Relaxed structures: Ba2Ir3O9

In Ba2Ir3O9, one O atom in 18 (site 1 of 2) was replaced by N or F. All runs used one cell of 28 atoms, in which the atoms and the lattice relaxed.

Ba2Ir3O9 (I23), relaxed in r2SCAN:
{"group": "I23", "cell": {"a": 9.452}, "sites": [["Ba", "8c", 0.1898, 0.1898, 0.8102], ["Ir", "12e", 0, 0.1561, 0.5], ["O", "12d", 0, 0, 0.3586], ["O", "24f", 0.0146, 0.2947, 0.3443]]}

Ba2Ir3O9 (I23), relaxed in PBEsol:
{"group": "I23", "cell": {"a": 9.407}, "sites": [["Ba", "8c", 0.1917, 0.1917, 0.8083], ["Ir", "12e", 0, 0.1559, 0.5], ["O", "12d", 0, 0, 0.3576], ["O", "24f", 0.0147, 0.294, 0.3437]]}

Ba2Ir3O9 (I23), relaxed in HSE03:
{"group": "I23", "cell": {"a": 9.415}, "sites": [["Ba", "8c", 0.1901, 0.1901, 0.8099], ["Ir", "12e", 0, 0.1566, 0.5], ["O", "12d", 0, 0, 0.3608], ["O", "24f", 0.0142, 0.2953, 0.3429]]}

Ba2Ir3O9 (I23), relaxed in HSE06:
{"group": "I23", "cell": {"a": 9.405}, "sites": [["Ba", "8c", 0.1897, 0.1897, 0.8103], ["Ir", "12e", 0, 0.1567, 0.5], ["O", "12d", 0, 0, 0.3606], ["O", "24f", 0.0144, 0.2953, 0.3425]]}

N substituting for O (site 1 of 2) in Ba2Ir3O9 (I23), 1 in 18, relaxed in r2SCAN:
28
Lattice="-4.756 4.7595 4.7058 4.756 -4.7595 4.7058 4.7144 4.7179 -4.7058" pbc="T T T"
O 4.541 1.932 -1.521
O 2.746 6.246 -0.163
O 6.084 -0.004 -0.013
Ir 4.685 3.219 -0.049
Ir 1.466 4.715 -0.016
O -0.001 6.051 -0.008
O 2.723 3.157 0.192
Ir 4.735 -0.021 1.442
O 4.915 1.966 1.522
O -1.491 4.611 1.912
O 1.449 4.866 1.912
O 6.201 -0.179 2.768
O 3.27 0.137 2.768
Ba 2.967 2.984 2.934
O 0.173 2.786 3.185
Ir -0.021 4.739 3.221
N 0 0 3.606
O 1.968 -1.528 4.543
O 4.716 -1.333 4.698
Ir 3.249 0.003 4.69
Ir 0.03 1.499 4.657
O -1.37 4.721 4.693
O 1.991 1.561 4.898
O 0 0 6.001
O -0.201 2.752 6.228
Ba 2.901 -2.904 6.48
Ba -2.901 2.904 6.48
Ba 1.747 1.734 7.64

N substituting for O (site 1 of 2) in Ba2Ir3O9 (I23), 1 in 18, relaxed in PBEsol:
28
Lattice="-4.7275 4.7429 4.6841 4.7275 -4.7429 4.6841 4.6848 4.7002 -4.6841" pbc="T T T"
O 4.513 1.928 -1.525
O 2.726 6.231 -0.156
O 6.059 -0.005 -0.011
Ir 4.659 3.203 -0.05
Ir 1.458 4.7 -0.012
O -0.003 6.035 -0.002
O 2.704 3.143 0.19
Ir 4.706 -0.021 1.435
O 4.883 1.957 1.525
O -1.491 4.594 1.913
O 1.448 4.849 1.913
O 6.168 -0.177 2.75
O 3.244 0.135 2.75
Ba 2.927 2.948 2.902
O 0.172 2.772 3.159
Ir -0.021 4.722 3.211
N 0 0 3.563
O 1.959 -1.531 4.528
Ir 0.026 1.497 4.635
O 4.688 -1.335 4.682
Ir 3.226 0.001 4.672
O -1.374 4.705 4.673
O 1.981 1.557 4.874
O 0 0 5.964
O -0.199 2.743 6.209
Ba 2.876 -2.885 6.468
Ba -2.876 2.885 6.468
Ba 1.758 1.752 7.586

N substituting for O (site 1 of 2) in Ba2Ir3O9 (I23), 1 in 18, relaxed in HSE06:
28
Lattice="-4.7737 4.7647 4.6753 4.7737 -4.7647 4.6753 4.707 4.6982 -4.6753" pbc="T T T"
O 4.556 1.896 -1.517
O 2.724 6.216 -0.171
O 6.079 -0.01 -0.018
Ir 4.674 3.192 -0.042
Ir 1.444 4.698 -0.025
O -0.013 6.021 -0.019
O 2.699 3.133 0.172
Ir 4.74 -0.033 1.44
O 4.902 1.965 1.488
O -1.511 4.611 1.889
O 1.444 4.851 1.889
O 6.209 -0.187 2.751
O 3.272 0.12 2.751
Ba 2.96 3.007 2.903
O 0.151 2.802 3.158
Ir -0.033 4.731 3.201
N 0 0 3.714
O 1.983 -1.517 4.504
Ir 3.263 0 4.65
Ir 0.033 1.506 4.633
O 4.72 -1.323 4.657
O -1.372 4.708 4.657
O 2.008 1.566 4.847
O 0 0 6.014
O -0.195 2.733 6.163
Ba 2.873 -2.867 6.444
Ba -2.873 2.867 6.444
Ba 1.746 1.691 7.579

F substituting for O (site 1 of 2) in Ba2Ir3O9 (I23), 1 in 18, relaxed in r2SCAN:
28
Lattice="-4.7527 4.7208 4.7241 4.7527 -4.7208 4.7241 4.727 4.6949 -4.7241" pbc="T T T"
O 4.585 1.931 -1.461
O 2.797 6.154 -0.168
O 6.084 0.001 -0.004
Ir 1.471 4.691 -0.012
O 0 6.031 0
Ir 4.721 3.194 0.05
O 2.77 3.204 0.157
Ir 4.74 -0.013 1.465
O 4.888 1.953 1.536
Ba 1.801 7.577 1.78
O -1.488 4.574 1.934
O 1.462 4.842 1.934
O 6.226 -0.159 2.775
O 3.254 0.133 2.775
Ba 2.926 2.943 2.956
Ba -2.952 6.473 2.956
F 0 0 3.189
Ir -0.013 4.708 3.247
O 0.142 2.764 3.263
O 1.93 -1.46 4.556
O 4.727 -1.336 4.724
Ir 3.256 0.004 4.713
O -1.357 4.694 4.72
Ir 0.006 1.501 4.775
O 1.957 1.491 4.881
O 0 0 6.081
O -0.161 2.742 6.261
Ba 2.926 -2.882 6.504

F substituting for O (site 1 of 2) in Ba2Ir3O9 (I23), 1 in 18, relaxed in PBEsol:
28
Lattice="-4.7343 4.6932 4.7047 4.7343 -4.6932 4.7047 4.7047 4.6634 -4.7047" pbc="T T T"
O 4.566 1.926 -1.457
O 2.778 6.118 -0.17
O 6.064 -0.002 -0.005
Ir 1.461 4.661 -0.01
O 0 6.005 0.001
Ir 4.701 3.178 0.052
O 2.753 3.179 0.154
Ir 4.72 -0.015 1.458
O 4.868 1.945 1.539
Ba 1.808 7.51 1.789
O -1.49 4.546 1.933
O 1.46 4.811 1.933
O 6.204 -0.162 2.757
O 3.235 0.132 2.757
Ba 2.892 2.903 2.924
Ba -2.921 6.453 2.924
F 0 0 3.155
O 0.139 2.738 3.248
Ir -0.015 4.678 3.233
O 1.927 -1.455 4.535
O 4.705 -1.341 4.706
Ir 3.244 0.003 4.694
O -1.359 4.666 4.7
Ir 0.004 1.486 4.757
O 1.951 1.484 4.859
O 0 0 6.069
O -0.163 2.719 6.244
Ba 2.897 -2.847 6.494

F substituting for O (site 1 of 2) in Ba2Ir3O9 (I23), 1 in 18, relaxed in HSE03:
28
Lattice="-4.7415 4.7134 4.6984 4.7415 -4.7134 4.6984 4.7092 4.681 -4.6984" pbc="T T T"
O 4.572 1.92 -1.46
O 2.782 6.16 -0.151
O 6.06 -0.002 0.001
Ir 4.702 3.186 0.041
Ir 1.467 4.678 -0.015
O -0.001 5.991 0
O 2.755 3.177 0.158
Ir 4.725 -0.016 1.456
O 4.854 1.934 1.522
Ba 1.805 7.546 1.78
O -1.494 4.57 1.918
O 1.462 4.824 1.918
O 6.212 -0.154 2.765
O 3.239 0.122 2.765
Ba 2.906 2.937 2.93
Ba -2.938 6.458 2.93
F 0 0 3.194
O 0.137 2.761 3.239
Ir -0.016 4.697 3.234
O 1.927 -1.479 4.547
O 4.71 -1.31 4.698
Ir 3.242 0.003 4.683
Ir 0.008 1.495 4.74
O -1.351 4.683 4.7
O 1.955 1.504 4.857
O 0 0 6.028
O -0.145 2.747 6.22
Ba 2.905 -2.865 6.478

F substituting for O (site 1 of 2) in Ba2Ir3O9 (I23), 1 in 18, relaxed in HSE06:
28
Lattice="-4.7376 4.7072 4.6948 4.7376 -4.7072 4.6948 4.7057 4.6752 -4.6948" pbc="T T T"
O 4.568 1.918 -1.46
O 2.781 6.154 -0.151
O 6.057 -0.002 0.002
Ir 4.697 3.183 0.041
Ir 1.466 4.672 -0.016
O 0 5.983 -0.001
O 2.752 3.17 0.16
Ir 4.722 -0.016 1.456
O 4.85 1.931 1.521
Ba 1.802 7.539 1.776
O -1.496 4.561 1.916
O 1.464 4.822 1.916
O 6.21 -0.156 2.763
O 3.233 0.124 2.763
Ba 2.906 2.938 2.93
Ba -2.937 6.445 2.93
F 0 0 3.19
O 0.137 2.757 3.235
Ir -0.016 4.691 3.231
O 1.925 -1.479 4.544
O 4.706 -1.308 4.693
Ir 3.24 0.004 4.679
Ir 0.008 1.492 4.736
O -1.351 4.678 4.697
O 1.954 1.505 4.855
O 0 0 6.025
O -0.144 2.745 6.216
Ba 2.904 -2.864 6.471
